Relaxed structures: Nb2RhS6

One point defect at a time was put into a sheet of Nb2RhS6: S vacancy (site 1 of 3); Rh vacancy. The perfect cell has 45 atoms. Its lattice was held, and the atoms relaxed.

A sheet of Nb2RhS6, relaxed in r2SCAN:
45
Lattice="7.5529 9.5207 0 -10.3555 6.3602 0 0 0 16.6777" pbc="T T F"
S 0.849 3.425 6.513
S -8.946 6.609 6.513
S 0.289 6.601 6.513
S -0.272 9.777 6.513
S -0.832 12.954 6.513
S -5.447 3.951 7.047
S -6.008 7.128 7.047
S 3.227 7.12 7.047
S -6.568 10.304 7.047
S 2.666 10.296 7.047
S -2.459 2.841 7.063
S -3.02 6.017 7.063
S -3.58 9.193 7.063
S 5.654 9.186 7.063
S -4.141 12.37 7.063
Nb -7.395 5.245 7.876
Nb 1.84 5.237 7.876
Nb -7.955 8.421 7.876
Nb 1.279 8.414 7.876
Nb 0.719 11.59 7.876
Rh 0 0 8.339
Rh -0.561 3.176 8.339
Rh -1.121 6.352 8.339
Rh -1.682 9.529 8.339
Rh -2.242 12.705 8.339
Nb -3.521 4.291 8.801
Nb -4.082 7.467 8.801
Nb 5.153 7.459 8.801
Nb -4.643 10.644 8.801
Nb 4.592 10.636 8.801
S 1.338 3.511 9.615
S -5.469 5.585 9.631
S 3.765 5.577 9.631
S -8.457 6.695 9.615
S 0.778 6.687 9.615
S -6.03 8.761 9.631
S 3.205 8.753 9.631
S 0.217 9.864 9.615
S 2.644 11.93 9.631
S -0.344 13.04 9.615
S -1.97 2.927 10.165
S -2.531 6.104 10.165
S -3.091 9.28 10.165
S 6.143 9.272 10.165
S -3.652 12.456 10.165

A sheet of Nb2RhS6, relaxed in PBEsol:
45
Lattice="7.4425 9.3715 0 -10.2007 6.2579 0 0 0 16.6777" pbc="T T F"
S 0.827 3.369 6.509
S -8.822 6.501 6.509
S 0.276 6.495 6.509
S -0.276 9.621 6.509
S -0.828 12.747 6.509
S -2.422 2.796 7.036
S -2.974 5.922 7.036
S -3.526 9.048 7.036
S 5.572 9.041 7.036
S -4.077 12.173 7.036
S -5.355 3.89 7.066
S -5.907 7.016 7.066
S 3.19 7.01 7.066
S -6.459 10.142 7.066
S 2.639 10.135 7.066
Nb -7.305 5.157 7.901
Nb 1.792 5.151 7.901
Nb -7.857 8.283 7.901
Nb 1.241 8.277 7.901
Nb 0.689 11.403 7.901
Rh 0 0 8.339
Rh -0.552 3.126 8.339
Rh -1.103 6.252 8.339
Rh -1.655 9.378 8.339
Rh -2.207 12.504 8.339
Nb -3.447 4.226 8.776
Nb 5.098 7.346 8.776
Nb -3.999 7.352 8.776
Nb -4.551 10.478 8.776
Nb 4.547 10.472 8.776
S 1.319 3.456 9.642
S -5.397 5.494 9.611
S 3.7 5.488 9.611
S -8.33 6.588 9.642
S 0.767 6.582 9.642
S -5.949 8.62 9.611
S 3.149 8.614 9.611
S 0.216 9.708 9.642
S 2.597 11.74 9.611
S -0.336 12.834 9.642
S -1.931 2.883 10.169
S -2.482 6.008 10.169
S -3.034 9.134 10.169
S 6.063 9.128 10.169
S -3.586 12.26 10.169

A sheet of Nb2RhS6, relaxed in r2SCAN+SOC:
45
Lattice="7.5519 9.524 0 -10.3557 6.3637 0 0 0 16.6777" pbc="T T F"
S 0.85 3.426 6.513
S -8.945 6.613 6.513
S 0.289 6.604 6.513
S -0.272 9.782 6.513
S -0.832 12.959 6.513
S -5.448 3.953 7.047
S -6.008 7.131 7.047
S 3.226 7.122 7.047
S -6.569 10.308 7.047
S 2.665 10.3 7.047
S -2.46 2.842 7.063
S -3.02 6.02 7.063
S -3.581 9.197 7.063
S 5.653 9.189 7.063
S -4.142 12.375 7.063
Nb -7.395 5.248 7.877
Nb 1.84 5.239 7.877
Nb -7.955 8.426 7.877
Nb 1.279 8.417 7.877
Nb 0.718 11.594 7.877
Rh 0 0 8.339
Rh -0.561 3.178 8.339
Rh -1.122 6.355 8.339
Rh -1.682 9.533 8.339
Rh -2.243 12.71 8.339
Nb -3.522 4.293 8.801
Nb -4.083 7.471 8.801
Nb 5.152 7.462 8.801
Nb -4.643 10.648 8.801
Nb 4.591 10.64 8.801
S 1.338 3.513 9.615
S -5.469 5.588 9.631
S 3.765 5.579 9.631
S -8.457 6.699 9.615
S 0.777 6.69 9.615
S -6.03 8.765 9.631
S 3.205 8.757 9.631
S 0.217 9.868 9.615
S 2.644 11.934 9.631
S -0.344 13.045 9.615
S -1.971 2.929 10.164
S -2.532 6.106 10.164
S -3.093 9.284 10.164
S 6.141 9.275 10.164
S -3.654 12.461 10.164

A neutral S vacancy (site 1 of 3) in a sheet of Nb2RhS6, 45-atom cell, relaxed in r2SCAN:
44
Lattice="7.5529 9.5207 0 -10.3555 6.3602 0 0 0 16.6777" pbc="T T F"
S -0.15 9.799 6.416
S 0.859 3.428 6.538
S -8.936 6.609 6.538
S 0.269 6.603 6.548
S -0.85 12.945 6.548
S -2.446 2.868 7.043
S -5.447 3.984 7.036
S 3.238 7.089 7.036
S 5.676 9.164 7.043
S 2.707 10.303 7.026
S -3.074 6.181 7.07
S -6.001 7.145 7.07
S -6.555 10.289 7.07
S -4.136 12.197 7.07
Nb 1.324 8.411 7.846
Nb 0.76 11.607 7.846
Nb -7.402 5.244 7.909
Nb 1.833 5.236 7.909
Nb -7.97 8.419 7.916
Rh -1.547 9.552 8.217
Rh -0.012 0.076 8.351
Rh -0.546 3.1 8.351
Rh -1.194 6.575 8.358
Rh -2.234 12.47 8.358
Nb -3.494 4.256 8.784
Nb 5.166 7.502 8.784
Nb 4.611 10.639 8.77
Nb -4.169 7.302 8.881
Nb -4.781 10.769 8.881
S 0.204 9.861 9.537
S 1.328 3.505 9.64
S -8.468 6.698 9.64
S 0.757 6.704 9.606
S -6.028 8.762 9.641
S 3.229 8.769 9.634
S 2.672 11.923 9.634
S -0.357 13.017 9.606
S -5.48 5.511 9.749
S 3.73 5.643 9.749
S -3.094 9.279 9.861
S -1.974 2.904 10.162
S -2.543 6.056 10.192
S 6.132 9.293 10.162
S -3.679 12.496 10.192

A neutral S vacancy (site 1 of 3) in a sheet of Nb2RhS6, 45-atom cell, relaxed in PBEsol:
44
Lattice="7.4425 9.3715 0 -10.2007 6.2579 0 0 0 16.6777" pbc="T T F"
S -0.182 9.638 6.425
S 0.841 3.372 6.526
S -8.808 6.504 6.526
S 0.246 6.49 6.549
S -0.858 12.742 6.549
S -2.407 2.806 7.024
S -3.018 6.049 7.042
S 5.59 9.038 7.024
S -4.075 12.039 7.042
S -5.363 3.909 7.052
S -5.894 7.024 7.084
S 3.19 6.988 7.052
S -6.444 10.138 7.084
S 2.661 10.139 7.052
Nb 1.793 5.146 7.919
Nb -7.306 5.162 7.919
Nb -7.86 8.283 7.919
Nb 1.273 8.272 7.869
Nb 0.718 11.419 7.869
Rh -1.548 9.396 8.244
Rh -0.01 0.085 8.346
Rh -0.532 3.043 8.346
Rh -1.179 6.464 8.364
Rh -2.205 12.278 8.364
Nb -3.424 4.194 8.763
Nb 5.109 7.385 8.763
Nb 4.553 10.473 8.764
Nb -4.051 7.209 8.85
Nb -4.649 10.595 8.85
S 0.74 6.593 9.631
S -5.918 8.625 9.582
S 3.167 8.626 9.615
S 0.189 9.703 9.575
S 2.619 11.734 9.615
S -0.358 12.814 9.631
S 1.317 3.447 9.653
S -5.394 5.429 9.702
S 3.681 5.55 9.702
S -8.335 6.596 9.653
S -3.023 9.136 9.945
S -1.93 2.862 10.163
S -2.502 5.96 10.204
S 6.057 9.148 10.163
S -3.62 12.299 10.204

A neutral S vacancy (site 1 of 3) in a sheet of Nb2RhS6, 45-atom cell, relaxed in r2SCAN+SOC:
44
Lattice="7.5519 9.524 0 -10.3557 6.3637 0 0 0 16.6777" pbc="T T F"
S -0.151 9.803 6.416
S 0.86 3.43 6.539
S -8.935 6.613 6.539
S 0.269 6.606 6.548
S -0.851 12.95 6.548
S -2.445 2.872 7.042
S -5.448 3.985 7.036
S 3.236 7.092 7.036
S 5.677 9.167 7.042
S 2.704 10.307 7.025
S -3.076 6.185 7.07
S -6.001 7.149 7.07
S -6.556 10.294 7.07
S -4.137 12.201 7.07
Nb 1.322 8.415 7.846
Nb 0.758 11.611 7.846
Nb -7.402 5.245 7.91
Nb 1.832 5.239 7.91
Nb -7.97 8.423 7.916
Rh -1.547 9.556 8.218
Rh -0.012 0.077 8.351
Rh -0.546 3.101 8.351
Rh -1.195 6.58 8.358
Rh -2.235 12.474 8.358
Nb -3.494 4.257 8.783
Nb 5.165 7.505 8.783
Nb 4.611 10.643 8.766
Nb -4.171 7.304 8.882
Nb -4.784 10.775 8.882
S 0.205 9.866 9.538
S 1.329 3.507 9.64
S -8.468 6.701 9.64
S 0.756 6.708 9.606
S -6.028 8.766 9.643
S 3.229 8.773 9.632
S 2.672 11.927 9.632
S -0.358 13.022 9.606
S -5.479 5.512 9.75
S 3.729 5.647 9.75
S -3.096 9.283 9.86
S -1.975 2.904 10.161
S -2.544 6.057 10.192
S 6.13 9.297 10.161
S -3.681 12.503 10.192

A neutral Rh vacancy in a sheet of Nb2RhS6, 45-atom cell, relaxed in r2SCAN:
44
Lattice="7.5529 9.5207 0 -10.3555 6.3602 0 0 0 16.6777" pbc="T T F"
S 0.813 3.425 6.519
S 0.28 6.582 6.496
S -0.287 9.792 6.496
S -0.866 12.941 6.519
S -8.908 6.616 6.561
S -5.967 7.135 7.047
S 3.21 7.129 7.03
S 5.423 9.145 7.015
S 2.654 10.281 7.03
S -2.444 2.878 7.069
S -5.45 3.959 7.052
S -3.019 6.004 7.074
S -3.584 9.206 7.074
S -6.568 10.295 7.052
S -4.114 12.34 7.069
Nb 1.855 5.228 7.856
Nb -7.403 5.283 7.88
Nb -7.95 8.383 7.88
Nb 1.257 8.41 7.858
Nb 0.73 11.604 7.856
Rh -0.606 3.433 8.339
Rh -1.088 6.164 8.339
Rh -1.715 9.717 8.339
Rh -2.197 12.448 8.339
Nb -3.532 4.277 8.822
Nb -4.06 7.471 8.819
Nb 5.147 7.498 8.797
Nb 4.6 10.598 8.797
Nb -4.658 10.653 8.822
S 1.311 3.541 9.609
S -5.456 5.6 9.648
S 3.765 5.585 9.625
S 0.782 6.675 9.604
S 3.165 8.746 9.631
S -6.013 8.752 9.648
S 0.217 9.877 9.604
S 2.647 11.922 9.625
S -0.359 13.003 9.609
S -8.225 6.736 9.663
S 6.106 9.265 10.116
S -1.936 2.94 10.159
S -2.516 6.089 10.182
S -3.082 9.299 10.182
S -3.616 12.456 10.159

A neutral Rh vacancy in a sheet of Nb2RhS6, 45-atom cell, relaxed in PBEsol:
44
Lattice="7.4425 9.3715 0 -10.2007 6.2579 0 0 0 16.6777" pbc="T T F"
S 0.788 3.364 6.514
S 0.266 6.492 6.489
S -0.286 9.621 6.489
S -0.867 12.738 6.514
S -8.865 6.494 6.647
S -2.41 2.841 7.045
S -2.979 5.907 7.049
S 5.289 8.992 6.953
S -3.535 9.059 7.049
S -4.051 12.135 7.045
S -5.362 3.901 7.079
S -5.89 7.019 7.052
S 3.181 7.029 7.051
S -6.461 10.128 7.079
S 2.636 10.114 7.051
Nb 1.807 5.145 7.871
Nb -7.316 5.185 7.911
Nb -7.858 8.253 7.911
Nb 1.225 8.274 7.889
Nb 0.7 11.414 7.871
Rh -0.595 3.373 8.339
Rh -1.076 6.095 8.339
Rh -1.683 9.535 8.339
Rh -2.163 12.256 8.339
Nb -3.459 4.216 8.806
Nb -3.984 7.355 8.788
Nb 5.1 7.376 8.766
Nb 4.558 10.444 8.766
Nb -4.565 10.484 8.806
S 1.292 3.494 9.633
S -5.394 5.515 9.627
S 3.703 5.501 9.599
S 0.777 6.57 9.628
S -5.939 8.601 9.627
S 3.132 8.611 9.626
S 0.221 9.722 9.628
S 2.604 11.728 9.599
S -0.348 12.789 9.633
S -8.047 6.638 9.725
S 6.107 9.136 10.031
S -1.892 2.891 10.163
S -2.472 6.009 10.189
S -3.024 9.138 10.189
S -3.546 12.265 10.163

A neutral Rh vacancy in a sheet of Nb2RhS6, 45-atom cell, relaxed in r2SCAN+SOC:
44
Lattice="7.5519 9.524 0 -10.3557 6.3637 0 0 0 16.6777" pbc="T T F"
S 0.813 3.426 6.518
S 0.28 6.585 6.496
S -0.287 9.796 6.496
S -0.867 12.947 6.518
S -8.906 6.62 6.558
S -5.968 7.138 7.047
S 3.209 7.132 7.032
S 5.425 9.149 7.017
S 2.653 10.285 7.032
S -2.445 2.879 7.069
S -5.45 3.961 7.052
S -3.02 6.006 7.073
S -3.585 9.211 7.073
S -6.569 10.3 7.052
S -4.115 12.346 7.069
Nb 1.855 5.23 7.856
Nb -7.403 5.287 7.88
Nb -7.95 8.386 7.88
Nb 1.256 8.413 7.859
Nb 0.729 11.609 7.856
Rh -0.606 3.435 8.339
Rh -1.088 6.164 8.339
Rh -1.716 9.724 8.339
Rh -2.198 12.452 8.339
Nb -3.533 4.279 8.822
Nb -4.06 7.475 8.818
Nb 5.147 7.501 8.798
Nb 4.6 10.601 8.798
Nb -4.659 10.658 8.822
S 1.311 3.542 9.608
S -5.457 5.603 9.646
S 3.765 5.587 9.626
S 0.781 6.677 9.604
S 3.164 8.75 9.631
S -6.013 8.756 9.646
S 0.216 9.882 9.604
S 2.646 11.926 9.626
S -0.359 13.008 9.608
S -8.228 6.739 9.661
S 6.102 9.268 10.12
S -1.937 2.941 10.159
S -2.517 6.092 10.182
S -3.084 9.303 10.182
S -3.617 12.461 10.159
